Relaxed structures: ErAgW2O8

In ErAgW2O8, one W atom in 4 (4-fold site) was replaced by Nb, Mo or Ta. All runs used one cell of 24 atoms, in which the atoms and the lattice relaxed.

ErAgW2O8 (C2/m), spin-polarized, relaxed in PBEsol:
{"group": "C2/m", "cell": {"a": 9.813, "b": 10.694, "c": 7.141, "beta": 127.3}, "sites": [["Ag", "4i", 0.1829, 0, 0.521], ["Er", "4g", 0, 0.1947, 0], ["O", "4i", 0.0229, 0.5, 0.3378], ["O", "4i", 0.0539, 0, 0.8601], ["O", "8j", 0.0488, 0.2339, 0.3505], ["O", "8j", 0.1713, 0.3692, 0.0919], ["O", "8j", 0.2278, 0.3763, 0.7575], ["W", "4h", 0, 0.3346, 0.5], ["W", "4i", 0.2101, 0.5, 0.9748]]}
